Relaxed structures from a DFT study of W on Si's site in Si2ON2 (Cmc21)

They can include metastable forms and reference structures, such as a clean host or a free molecule. Learned potentials proposed many of the starting structures, and made any amorphous part.

A periodic cell (N32O16Si31W, charge -3, atomic moments summing to 2.5 μB), relaxed in r2SCAN:
80
Lattice="8.8846 -5.5009 0 -8.8846 -5.5009 0 0 -5.5009 -9.712" pbc="T T T"
Si 1.573 -10.233 -9.671
O 4.52 -12.366 -9.609
W 1.041 -15.346 -9.503
O -4.463 -12.639 -9.515
O -0.026 -9.894 -9.476
N -2.497 -14.489 -9.008
N 1.907 -11.779 -9.025
N -1.986 -11.703 -8.961
N 6.998 -11.729 -8.967
N 2.516 -8.985 -8.975
N -5.935 -8.923 -8.969
N -2.55 -8.943 -8.972
N 1.871 -6.255 -8.972
O 0.444 -13.847 -8.317
Si 1.212 -12.556 -7.63
Si -1.64 -11.818 -7.277
Si 2.849 -9.151 -7.27
Si -5.907 -9.136 -7.306
Si -2.859 -9.061 -7.277
Si 6.019 -9.115 -7.347
Si 1.611 -6.365 -7.316
Si -1.52 -6.333 -7.31
O 4.462 -9.425 -7.085
O -0.082 -11.94 -6.883
O 0.03 -6.657 -6.949
O -4.375 -9.403 -6.837
N -2.53 -13.099 -6.556
N 6.947 -10.335 -6.552
N 2.401 -13.19 -6.544
N -6.849 -10.381 -6.538
N -1.976 -10.31 -6.533
N 1.963 -10.31 -6.532
N -2.467 -7.56 -6.543
N 2.554 -7.578 -6.548
Si -1.571 -10.186 -4.869
Si 1.576 -10.208 -4.943
Si 2.859 -7.475 -4.87
Si 5.999 -7.462 -4.883
Si -6.093 -7.427 -4.912
Si -2.903 -7.442 -4.884
Si -1.568 -4.704 -4.887
Si 1.607 -4.709 -4.89
O -4.483 -7.128 -4.706
O 0.012 -4.407 -4.661
O -0.015 -9.869 -4.596
O 4.44 -7.146 -4.595
N -1.972 -11.71 -4.148
N 1.914 -11.709 -4.119
N 2.47 -8.953 -4.105
N 6.402 -8.964 -4.119
N -6.416 -8.947 -4.108
N -2.52 -8.946 -4.117
N -1.977 -6.201 -4.11
N 1.962 -6.205 -4.103
Si 7.295 -6.365 -2.474
Si -2.892 -9.125 -2.441
Si 2.813 -9.139 -2.431
Si -1.578 -6.366 -2.441
Si 1.598 -6.357 -2.426
Si -7.343 -6.307 -2.434
Si -2.893 -3.618 -2.448
Si 2.822 -3.577 -2.432
O -0.032 -12.241 -2.279
O 4.424 -9.452 -2.236
O -4.477 -9.391 -2.216
O 0.002 -6.673 -2.223
N -2.014 -10.392 -1.716
N 1.846 -10.318 -1.726
N -6.427 -7.581 -1.686
N -2.494 -7.609 -1.69
N 2.538 -7.591 -1.696
N 6.402 -7.625 -1.702
N -1.964 -4.859 -1.682
N 1.929 -4.841 -1.666
Si 7.5 -4.7 -0.056
Si -2.89 -7.482 -0.011
Si 2.995 -7.431 -0.029
Si -1.604 -4.694 -0.003
Si -2.842 -1.898 -0.03
Si 2.813 -1.935 -0.004
